Relaxed structures: Cs2PbPdCl6

One point defect at a time was put into Cs2PbPdCl6: Cl vacancy; Pb-on-Pd antisite; O interstitial. The perfect cell has 40 atoms. Its lattice was held, and the atoms relaxed.

Cs2PbPdCl6 (Fm-3m), relaxed in r2SCAN:
{"group": "Fm-3m", "cell": {"a": 10.603}, "sites": [["Cl", "24e", 0, 0, 0.2631], ["Cs", "8c", 0.25, 0.25, 0.25], ["Pb", "4a", 0, 0, 0], ["Pd", "4b", 0, 0, 0.5]]}

Cs2PbPdCl6 (Fm-3m), relaxed in PBEsol:
{"group": "Fm-3m", "cell": {"a": 10.47}, "sites": [["Cl", "24e", 0, 0, 0.264], ["Cs", "8c", 0.25, 0.25, 0.25], ["Pb", "4a", 0, 0, 0], ["Pd", "4b", 0, 0, 0.5]]}

A neutral Cl vacancy in Cs2PbPdCl6 (Fm-3m), 40-atom cell, relaxed in r2SCAN:
{"group": "P4mm", "cell": {"a": 10.603, "c": 10.603}, "sites": [["Cl", "1a", 0, 0, 0.2626], ["Cl", "1a", 0, 0, 0.7361], ["Cl", "1b", 0.5, 0.5, 0.7702], ["Cl", "2c", 0, 0.5, 0.2395], ["Cl", "2c", 0, 0.5, 0.7624], ["Cl", "4e", 0, 0.2383, 0.5012], ["Cl", "4e", 0, 0.2626, 0.9989], ["Cl", "4f", 0.2367, 0.5, 0.0098], ["Cl", "4f", 0.2747, 0.5, 0.4814], ["Cs", "4d", 0.2404, 0.2404, 0.2471], ["Cs", "4d", 0.2514, 0.2514, 0.7535], ["Pb", "1a", 0, 0, 0.9964], ["Pb", "1b", 0.5, 0.5, 0.0147], ["Pb", "2c", 0, 0.5, 0.499], ["Pd", "1a", 0, 0, 0.5002], ["Pd", "1b", 0.5, 0.5, 0.4843], ["Pd", "2c", 0, 0.5, 0.001]]}

A neutral Cl vacancy in Cs2PbPdCl6 (Fm-3m), 40-atom cell, relaxed in PBEsol:
{"group": "P4mm", "cell": {"a": 10.47, "c": 10.47}, "sites": [["Cl", "1a", 0, 0, 0.2636], ["Cl", "1a", 0, 0, 0.7356], ["Cl", "1b", 0.5, 0.5, 0.7651], ["Cl", "2c", 0, 0.5, 0.2382], ["Cl", "2c", 0, 0.5, 0.7641], ["Cl", "4e", 0, 0.2369, 0.5017], ["Cl", "4e", 0, 0.2636, 0.9993], ["Cl", "4f", 0.2358, 0.5, 0.0102], ["Cl", "4f", 0.2743, 0.5, 0.4801], ["Cs", "4d", 0.2404, 0.2404, 0.2478], ["Cs", "4d", 0.2514, 0.2514, 0.7538], ["Pb", "1a", 0, 0, 0.9969], ["Pb", "1b", 0.5, 0.5, 0.0122], ["Pb", "2c", 0, 0.5, 0.4994], ["Pd", "1a", 0, 0, 0.5004], ["Pd", "1b", 0.5, 0.5, 0.4851], ["Pd", "2c", 0, 0.5, 0.0013]]}

A neutral Pb-on-Pd antisite in Cs2PbPdCl6 (Fm-3m), 40-atom cell, relaxed in r2SCAN:
40
Lattice="10.603 0 0 0 10.603 0 0 0 10.603" pbc="T T T"
Cl 2.756 0.033 0.039
Pd 5.296 0.003 0.006
Pb 10.597 0.004 0.005
Pb 5.295 5.305 0.006
Pd 10.596 5.305 0.006
Cl 0.011 7.843 0.019
Cl 5.291 8.115 0.028
Cl 8.11 5.3 0.289
Cs 8 2.446 2.43
Cl 5.301 0.001 2.497
Cs 2.538 2.524 2.523
Cl 0.238 5.308 2.488
Cs 8.057 8.012 2.538
Cl 4.632 5.302 2.643
Cs 2.539 8.042 2.608
Cl 10.583 10.596 2.769
Cl 7.957 4.68 4.871
Pb 5.297 0.003 5.307
Pd 10.598 0.003 5.307
Cl 8.115 0.327 5.299
Cl 0.301 2.482 5.319
Cl 4.576 2.641 5.34
Pb 5.296 5.304 5.307
Pb 10.597 5.304 5.308
Cl 6.017 7.967 5.272
Cl 10.294 8.126 5.295
Cl 2.479 10.281 5.315
Cl 2.635 5.913 5.76
Cl 0.009 0.014 7.845
Cs 8.05 2.568 8.008
Cl 5.953 5.308 7.973
Cl 5.291 0.006 8.118
Cs 2.536 2.6 8.076
Cl 10.35 5.302 8.126
Cs 8.053 8.085 8.091
Cs 2.592 8.164 8.184
Cl 2.48 5.31 10.325
Cl 5.301 2.495 10.587
Cl 10.58 2.767 10.595
Cl 7.836 10.576 10.575

A neutral Pb-on-Pd antisite in Cs2PbPdCl6 (Fm-3m), 40-atom cell, relaxed in PBEsol:
40
Lattice="10.4702 0 0 0 10.4702 0 0 0 10.4702" pbc="T T T"
Pd 5.23 0.002 0.008
Pb 10.464 0.003 0.005
Pb 5.229 5.237 0.009
Pd 10.466 5.238 0.003
Cl 0.015 7.728 0.017
Cl 5.224 8.017 0.032
Cl 2.738 0.039 0.05
Cl 8.018 5.233 0.316
Cs 7.901 2.39 2.373
Cl 0.256 5.245 2.449
Cl 5.236 0.001 2.462
Cs 2.493 2.479 2.492
Cs 7.973 7.921 2.489
Cl 4.476 5.237 2.61
Cs 2.487 7.955 2.579
Cl 10.446 10.466 2.752
Cl 7.858 4.57 4.777
Pb 5.23 0.001 5.242
Pd 10.464 0.003 5.241
Cl 8.019 0.35 5.231
Pb 5.23 5.239 5.237
Pb 10.468 5.239 5.239
Cl 6.024 7.866 5.2
Cl 10.141 8.031 5.219
Cl 0.317 2.445 5.263
Cl 4.445 2.61 5.283
Cl 2.439 10.129 5.253
Cl 2.606 5.913 5.708
Cl 0.01 0.01 7.73
Cs 7.967 2.527 7.905
Cl 5.955 5.236 7.872
Cl 5.224 0.004 8.023
Cs 2.491 2.553 7.992
Cl 10.204 5.23 8.029
Cs 7.964 7.986 7.995
Cs 2.562 8.088 8.112
Cl 2.443 5.243 10.158
Cl 7.722 10.436 10.433
Cl 5.236 2.457 10.455
Cl 10.445 2.748 10.463

A neutral O interstitial in Cs2PbPdCl6 (Fm-3m), 40-atom cell, relaxed in r2SCAN:
41
Lattice="10.603 0 0 0 10.603 0 0 0 10.603" pbc="T T T"
Cl 2.825 0.015 0
Pd 5.327 0.015 0.002
Cl 5.326 2.52 0
Cl 2.559 5.317 0.01
Pb 5.303 5.317 0.007
Cl 5.326 8.114 0
Cl 10.178 5.317 2.173
Cl 5.305 0.015 2.531
Cs 7.876 2.538 2.656
Cs 2.7 2.685 2.68
Cs 2.7 7.948 2.68
Cs 7.876 8.096 2.656
Cl 0.028 0.015 2.774
Cl 5.343 5.317 2.804
O 0.914 5.317 3.125
Cl 7.933 5.317 5.178
Pd 0.041 0.015 5.279
Cl 2.555 0.015 5.295
Pb 5.331 0.015 5.317
Cl 8.125 0.015 5.296
Cl 0.041 2.531 5.267
Cl 5.388 2.796 5.314
Pb 0.179 5.317 5.347
Pd 5.431 5.317 5.314
Cl 5.388 7.837 5.314
Cl 0.041 8.103 5.267
Cl 2.93 5.317 5.474
Cl 0.045 0.015 7.789
Cl 5.464 5.317 7.821
Cs 8.001 2.655 7.925
Cs 8.001 7.978 7.925
Cs 2.728 2.632 7.97
Cs 2.728 8.001 7.97
Cl 5.344 0.015 8.082
Cl 0.103 5.317 8.16
Pd 0.012 5.317 10.501
Pb 0.037 0.015 10.583
Cl 7.835 0.015 10.59
Cl 0.025 2.772 10.56
Cl 8.055 5.317 10.573
Cl 0.025 7.862 10.56

A neutral O interstitial in Cs2PbPdCl6 (Fm-3m), 40-atom cell, relaxed in PBEsol:
41
Lattice="10.4702 0 0 0 10.4702 0 0 0 10.4702" pbc="T T T"
Cl 2.796 0.015 0.003
Pd 5.26 0.015 0.005
Cl 5.257 2.481 0.002
Pb 5.234 5.25 0.007
Cl 5.257 8.019 0.002
Cl 10.045 5.25 2.138
Cl 5.238 0.015 2.489
Cs 7.769 2.501 2.626
Cs 7.769 8 2.626
Cl 0.022 0.015 2.747
Cs 2.666 2.653 2.652
Cs 2.666 7.847 2.652
Cl 5.259 5.25 2.778
O 0.922 5.25 3.086
Cl 7.83 5.25 5.085
Pd 0.038 0.015 5.214
Cl 2.512 0.015 5.228
Cl 8.031 0.015 5.231
Cl 0.037 2.486 5.207
Cl 5.327 2.773 5.248
Pd 5.368 5.25 5.247
Cl 5.327 7.728 5.248
Cl 0.037 8.015 5.207
Pb 5.264 0.015 5.253
Pb 0.172 5.25 5.283
Cl 2.908 5.25 5.432
Cl 0.044 0.015 7.685
Cl 5.432 5.25 7.714
Cs 7.903 2.616 7.826
Cs 7.903 7.884 7.826
Cs 2.693 2.594 7.872
Cs 2.693 7.906 7.872
Cl 5.276 0.015 7.997
Cl 0.091 5.25 8.041
Cl 0.025 2.749 10.414
Pd 0.013 5.25 10.361
Cl 2.514 5.25 10.449
Cl 0.025 7.752 10.414
Pb 0.035 0.015 10.452
Cl 7.729 0.015 10.459
Cl 7.966 5.25 10.468
